Computed properties of Pb2MgGeS4 (Pmm2)

Pb2MgGeS4 was modelled from Pb2CdSnS4 (Pmm2; itself made from PbS by substitution) by replacing Cd by Mg, then replacing Sn by Ge.

r2SCAN: meta-GGA DFT (VASP), gave the structure
HSE06: hybrid DFT (VASP), at the r2SCAN geometry
PBEsol: plane-wave DFT (VASP), relaxed for itself

Computing times, on virtual CPUs of a shared Intel Xeon server
Method | k-points | One run
r2SCAN (VASP) | 6×4×3 | not given
r2SCAN (GPAW) | 6×4×3 | 3.8 min on 2 CPUs
PBEsol (VASP) | 6×4×3 | not given
MS2 (GPAW) | 6×4×3 | 4.5 min on 2 CPUs
TASK (GPAW) | 6×4×3 | 2.9 min on 2 CPUs
HSEsol (VASP) | 3×2×2 | not given
HSE06 (VASP) | 3×2×2 | not given
One run is the wall time to compute the 8-atom cell from scratch, at fixed geometry with those k-points, plus any analysis of its bands, orbitals and charges, which differs between methods.

A machine-learned potential finds that this structure, once disturbed, distorts and gains at least 8 meV per atom. Spin-orbit coupling is left out of the properties listed below, though the crystal holds Pb. The formation energy's elemental references include the S8 molecule.

The crystal is orthorhombic (Pmm2). Its primitive cell in fractional coordinates:
a, b, c = 3.917, 5.74, 8.093 Å; α, β, γ = 90°, 90°, 90°
S 0.5 0 0.3927
S 0 0.5 0.1677
S 0.5 0 0.8482
S 0 0.5 0.6006
Mg 0.5 0.5 0.3808
Ge 0 0 0.6129
Pb 0 0 0.129
Pb 0.5 0.5 0.8681

At 0 K, PBEsol finds it unstable, with imaginary vibration at the zone centre (down to 110i cm⁻¹).

Property | r2SCAN | HSE06 | PBEsol
Band gap (eV) | 0.30 | 0.50 | 0.00
Formation energy (eV/atom) | −0.729 | n/a | −0.658
Volume per atom (Å³) | 22.74 | n/a | 22.03
Harmonic-mean electron mass (m_e) | 0.116 | n/a | n/a
Highest TO phonon at Γ (cm⁻¹) | n/a | n/a | 251

In r2SCAN the valence edge is mainly S p and Ge s; the conduction edge is mainly Pb p, S s and Ge p. In GPAW, r2SCAN gives a harmonic-mean electron mass of 0.191 m_e. TASK in the program GPAW disagrees on the band gap, giving 0.76 eV.